Relaxed structures: SrAuSbTe3

Films of SrAuSbTe3 with (010) faces were cut to different thicknesses. Each has the bulk's composition, and bare surfaces. Indices refer to the conventional cell of the ordered crystal (P21/m). The in-plane lattice was held at the bulk's, and all atoms relaxed.

SrAuSbTe3 (P21/m), relaxed in r2SCAN:
{"group": "P2_1/m", "cell": {"a": 8.98, "b": 4.433, "c": 9.791, "beta": 100.81}, "sites": [["Au", "2e", 0.069, 0.75, 0.58], ["Sb", "2e", 0.3377, 0.25, 0.8541], ["Sr", "2e", 0.1674, 0.75, 0.2637], ["Te", "2e", 0.11, 0.75, 0.8801], ["Te", "2e", 0.2571, 0.25, 0.5259], ["Te", "2e", 0.4234, 0.25, 0.1638]]}

The (010) surface of SrAuSbTe3 (P21/m), 4.4 Å film, relaxed in HSE06:
12
Lattice="9.7492 -0.0461 0 -1.6481 8.8249 0 0 0 15.1912" pbc="T T F"
Te 2.559 8.211 5.651
Te 8.674 0.985 5.833
Te 6.893 4.596 6.573
Au 6.041 0.963 6.873
Sr 1.968 1.384 7.128
Sb 0.126 6.204 7.13
Sb 7.975 2.575 8.062
Sr 6.133 7.395 8.063
Au 2.06 7.816 8.318
Te 1.208 4.183 8.618
Te -0.573 7.794 9.358
Te 5.542 0.568 9.54

The (010) surface of SrAuSbTe3 (P21/m), 4.4 Å film, relaxed in PBEsol:
12
Lattice="9.6335 0.0007 0 -1.5873 8.6243 0 0 0 15.1912" pbc="T T F"
Te 2.969 7.898 5.749
Te 8.736 0.916 5.952
Te 6.842 4.354 6.76
Au 6.068 1.212 6.949
Sb -0.168 6.171 6.944
Sr 2.398 1.431 7.241
Sr 5.649 7.194 7.95
Sb 8.214 2.454 8.247
Au 1.978 7.413 8.243
Te 1.204 4.271 8.431
Te -0.69 7.709 9.239
Te 5.077 0.727 9.442

The (010) surface of SrAuSbTe3 (P21/m), 4.4 Å film, relaxed in r2SCAN:
12
Lattice="9.7913 -0.0376 0 -1.6476 8.8271 0 0 0 15.1912" pbc="T T F"
Te 2.812 8.223 5.675
Te 8.799 1.052 5.875
Te 6.836 4.562 6.612
Au 6.146 1.077 6.967
Sb 0.062 6.159 7.082
Sr 2.122 1.379 7.188
Sr 6.021 7.41 8.004
Sb 8.082 2.63 8.109
Au 1.997 7.712 8.224
Te 1.308 4.227 8.579
Te -0.655 7.738 9.317
Te 5.332 0.567 9.516

The (010) surface of SrAuSbTe3 (P21/m), 6.6 Å film, relaxed in HSE06:
18
Lattice="9.7492 -0.0461 0 -1.6481 8.8249 0 0 0 17.3824" pbc="T T F"
Te 3.17 7.463 6.143
Te 7.005 4.795 6.373
Te 8.888 1.064 6.468
Sb -0.279 5.938 6.559
Sr 2.578 0.836 6.655
Au 6.23 0.758 7.15
Te 4.548 2.443 8.691
Sb 8.087 2.754 8.691
Te 0.94 4.403 8.691
Sr 5.596 6.695 8.691
Au 2.472 7.193 8.691
Te -1.019 7.815 8.691
Au 6.23 0.758 10.232
Sr 2.578 0.836 10.727
Sb -0.279 5.938 10.824
Te 8.888 1.064 10.915
Te 7.005 4.795 11.009
Te 3.17 7.463 11.239

The (010) surface of SrAuSbTe3 (P21/m), 6.6 Å film, relaxed in PBEsol:
18
Lattice="9.6335 0.0007 0 -1.5873 8.6243 0 0 0 17.3824" pbc="T T F"
Te 3.184 7.385 6.175
Te 8.774 0.88 6.447
Te 6.994 4.63 6.445
Sb -0.141 5.805 6.526
Sr 2.49 0.873 6.69
Au 6.137 0.879 7.231
Te 4.416 2.548 8.691
Sb 7.954 2.739 8.691
Te 1.088 4.326 8.691
Sr 5.523 6.592 8.691
Au 2.391 7.009 8.691
Te -0.994 7.653 8.691
Au 6.137 0.879 10.151
Sr 2.49 0.873 10.693
Te 8.774 0.88 10.935
Te 6.994 4.63 10.937
Sb -0.141 5.805 10.856
Te 3.184 7.385 11.207

The (010) surface of SrAuSbTe3 (P21/m), 6.6 Å film, relaxed in r2SCAN:
18
Lattice="9.7913 -0.0376 0 -1.6476 8.8271 0 0 0 17.3824" pbc="T T F"
Te 3.249 7.54 6.153
Te 8.918 0.987 6.423
Te 7.05 4.758 6.402
Sb -0.262 5.921 6.54
Sr 2.549 0.805 6.641
Au 6.268 0.855 7.218
Te 4.459 2.472 8.691
Sb 8.09 2.716 8.691
Te 1.02 4.454 8.691
Sr 5.62 6.735 8.691
Au 2.503 7.178 8.691
Te -1.032 7.821 8.691
Au 6.268 0.855 10.164
Sr 2.549 0.805 10.741
Sb -0.262 5.921 10.843
Te 8.918 0.987 10.959
Te 7.05 4.758 10.981
Te 3.249 7.54 11.229

The (010) surface of SrAuSbTe3 (P21/m), 8.8 Å film, relaxed in HSE06:
24
Lattice="9.7492 -0.0461 0 -1.6481 8.8249 0 0 0 19.5736" pbc="T T F"
Te 2.671 7.847 5.847
Te 8.301 1.002 6.132
Te 7.039 5.007 6.25
Sb -0.046 6.008 6.756
Sr 2.138 1.223 6.926
Au 5.664 1.06 7.057
Sb 7.751 2.925 8.106
Sr 5.88 7.35 8.242
Te 0.859 3.926 8.393
Au 2.73 7.102 8.378
Te 4.497 2.629 8.9
Te -0.616 7.745 8.925
Te 8.717 1.033 10.649
Te 3.604 6.15 10.673
Au 5.371 1.677 11.195
Te 7.242 4.852 11.181
Sr 2.222 1.428 11.332
Sb 0.35 5.854 11.467
Au 2.437 7.719 12.516
Sr 5.963 7.556 12.648
Sb 8.147 2.77 12.818
Te 1.062 3.772 13.324
Te -0.2 7.776 13.442
Te 5.43 0.931 13.726

The (010) surface of SrAuSbTe3 (P21/m), 8.8 Å film, relaxed in PBEsol:
24
Lattice="9.6335 0.0007 0 -1.5873 8.6243 0 0 0 19.5736" pbc="T T F"
Te 2.68 7.636 5.806
Te 8.261 0.888 6.195
Te 7.111 4.96 6.248
Sr 2.169 1.232 6.909
Sb 0.161 5.824 6.89
Au 5.651 0.963 7.094
Sb 7.683 2.859 8.161
Sr 5.897 7.114 8.346
Au 2.71 7.093 8.398
Te 0.914 3.712 8.65
Te 4.521 2.577 8.905
Te -0.472 7.658 8.978
Te 8.519 0.968 10.596
Te 3.526 6.048 10.668
Te 7.133 4.913 10.923
Sr 2.149 1.511 11.228
Au 5.337 1.532 11.176
Sb 0.363 5.766 11.413
Au 2.396 7.662 12.479
Sb 7.885 2.801 12.683
Sr 5.877 7.393 12.664
Te 0.936 3.665 13.325
Te -0.215 7.737 13.378
Te 5.366 0.989 13.768

The (010) surface of SrAuSbTe3 (P21/m), 8.8 Å film, relaxed in r2SCAN:
24
Lattice="9.7913 -0.0376 0 -1.6476 8.8271 0 0 0 19.5736" pbc="T T F"
Te 2.789 7.851 5.853
Te 8.387 0.955 6.085
Te 7.113 5.025 6.222
Sb -0.004 6.003 6.76
Sr 2.202 1.206 6.884
Au 5.781 1.078 7.078
Sb 7.811 2.892 8.061
Sr 5.956 7.338 8.269
Te 0.935 3.908 8.374
Au 2.831 7.11 8.382
Te 4.525 2.63 8.869
Te -0.571 7.774 8.928
Te 8.714 1.015 10.646
Te 3.619 6.16 10.705
Au 5.313 1.679 11.191
Te 7.209 4.882 11.2
Sr 2.188 1.452 11.305
Sb 0.333 5.898 11.513
Au 2.363 7.712 12.496
Sr 5.942 7.584 12.689
Sb 8.148 2.786 12.814
Te 1.031 3.765 13.351
Te -0.243 7.835 13.489
Te 5.355 0.939 13.72

The (010) surface of SrAuSbTe3 (P21/m), 11.0 Å film, relaxed in HSE06:
30
Lattice="9.7492 -0.0461 0 -1.6481 8.8249 0 0 0 21.7648" pbc="T T F"
Te 2.817 7.744 5.856
Te 8.595 0.796 6.354
Te 7.196 4.882 6.448
Sr 2.414 1.226 6.729
Sb 0.066 5.792 6.781
Au 5.938 0.942 6.952
Sb 7.844 2.671 8.382
Au 2.759 7.592 8.513
Te 1.012 3.775 8.573
Sr 5.995 7.192 8.605
Te 4.673 2.443 8.807
Te -0.477 7.738 8.799
Au 5.219 0.573 10.882
Te 8.54 0.837 10.882
Sr 2.157 1.461 10.882
Te 7.221 4.931 10.882
Sb 0.141 5.708 10.882
Te 3.476 6.588 10.882
Te 4.673 2.443 12.958
Te -0.477 7.738 12.966
Te 1.012 3.775 13.192
Sr 5.995 7.192 13.16
Au 2.759 7.592 13.252
Sb 7.844 2.671 13.383
Au 5.938 0.942 14.813
Sr 2.414 1.226 15.036
Sb 0.066 5.792 14.984
Te 7.196 4.882 15.317
Te 8.595 0.796 15.411
Te 2.817 7.744 15.909

The (010) surface of SrAuSbTe3 (P21/m), 11.0 Å film, relaxed in PBEsol:
30
Lattice="9.6335 0.0007 0 -1.5873 8.6243 0 0 0 21.7648" pbc="T T F"
Te 2.823 7.524 5.944
Te 8.508 0.76 6.391
Te 7.166 4.834 6.443
Sr 2.388 1.228 6.755
Sb 0.184 5.683 6.826
Au 5.88 0.942 7.01
Sb 7.774 2.692 8.43
Sr 5.862 7.024 8.593
Au 2.689 7.606 8.62
Te 1.078 3.632 8.688
Te 4.628 2.467 8.832
Te -0.501 7.617 8.807
Au 5.31 0.595 10.882
Te 8.344 0.793 10.882
Sr 2.23 1.313 10.882
Te 7.114 4.843 10.882
Sb 0.198 5.592 10.882
Te 3.376 6.37 10.882
Te 4.628 2.467 12.933
Te -0.501 7.617 12.958
Te 1.078 3.632 13.077
Au 2.689 7.606 13.144
Sr 5.862 7.024 13.172
Sb 7.774 2.692 13.335
Au 5.88 0.942 14.755
Sb 0.184 5.683 14.939
Sr 2.388 1.228 15.01
Te 7.166 4.834 15.322
Te 8.508 0.76 15.374
Te 2.823 7.524 15.821

The (010) surface of SrAuSbTe3 (P21/m), 11.0 Å film, relaxed in r2SCAN:
30
Lattice="9.7913 -0.0376 0 -1.6476 8.8271 0 0 0 21.7648" pbc="T T F"
Te 2.934 7.756 5.894
Te 8.653 0.738 6.298
Te 7.174 4.867 6.402
Sr 2.446 1.19 6.722
Sb -0.021 5.843 6.713
Au 6.037 0.971 7.044
Sb 7.918 2.644 8.335
Te 1.136 3.863 8.414
Au 2.856 7.638 8.548
Sr 6.027 7.158 8.596
Te 4.657 2.437 8.826
Te -0.487 7.761 8.83
Au 4.959 0.522 10.882
Te 8.519 0.839 10.882
Sr 1.995 1.614 10.882
Te 7.273 4.915 10.882
Sb 0.157 5.726 10.882
Te 3.5 6.501 10.882
Te 4.657 2.437 12.938
Te -0.487 7.761 12.935
Sr 6.027 7.158 13.168
Au 2.856 7.638 13.217
Sb 7.918 2.644 13.43
Te 1.136 3.863 13.351
Au 6.037 0.971 14.721
Sr 2.446 1.19 15.042
Sb -0.021 5.843 15.052
Te 7.174 4.867 15.363
Te 8.653 0.738 15.467
Te 2.934 7.756 15.871
